Tetragonal La5Ag3 from first principles

The starting structure is a calculated one from the Alexandria database (agm003290699).

How was it computed?
Structure relaxed by r2SCAN in our DFT code. Also run on that structure: the hybrid HSE06 (our DFT code). Relaxed separately: PBEsol (our DFT code) and the machine-learned potential MACE-MPA-0.

Computing times, on virtual CPUs of a shared AMD EPYC server
Method | k-points | One run
r2SCAN (our DFT code) | 10×10×3 | 75 s on 1 CPU
r2SCAN (VASP) | 10×10×3 | not given
PBEsol (our DFT code) | 10×10×3 | 44 s on 1 CPU
r2SCAN+D3(BJ) (our DFT code) | 10×10×3 | 41 s on 1 CPU
HSE06 (our DFT code) | 10×10×3 | 46 s on 12 CPUs
HSEsol (our DFT code) | 10×10×3 | 45 s on 12 CPUs
MACE-MPA-0 | n/a | under 1 s on 1 CPU
One run is the wall time to compute the 8-atom cell from scratch, at fixed geometry with those k-points, plus any analysis of its bands, orbitals and charges, which differs between methods.

HSE06 tends to make a metal's bands too wide and its moments too large, so a GGA is often nearer to measurement. The density of states is a broadened average over interpolated bands, and can be 20% or more from the value at the Fermi level itself.

Where are the atoms?
The crystal is tetragonal (P4/mmm). Its primitive cell in POSCAR format:
La5Ag3
1.0
3.8365 0 0
0 3.8365 0
0 0 16.2659
Ag La
3 5
Direct
0 0 0.5
0.5 0.5 0.1185
0.5 0.5 0.8815
0 0 0
0 0 0.23
0 0 0.77
0.5 0.5 0.3856
0.5 0.5 0.6144

What does the calculation predict?
Formation energy (eV/atom): r2SCAN gives −0.184, PBEsol gives −0.161, MACE-MPA-0 gives −0.195
Volume per atom (Å³): r2SCAN gives 29.93, PBEsol gives 27.86, MACE-MPA-0 gives 30.14
Bulk modulus (GPa): PBEsol gives 37, MACE-MPA-0 gives 35
Density of states at E_F (states/eV per atom): r2SCAN gives 1.16, HSE06 gives 0.94, PBEsol gives 1.19
Shear modulus (GPa): PBEsol gives 19, MACE-MPA-0 gives 16
Debye temperature from elasticity (K): PBEsol gives 172, MACE-MPA-0 gives 161
Highest phonon at Γ (cm⁻¹): PBEsol gives 106, MACE-MPA-0 gives 91

It has no band gap in r2SCAN, and the states at the Fermi level are mainly La d. It has none in HSE06 or HSEsol either.

What is known of its stability?
At 0 K, PBEsol finds no imaginary vibration at the zone centre.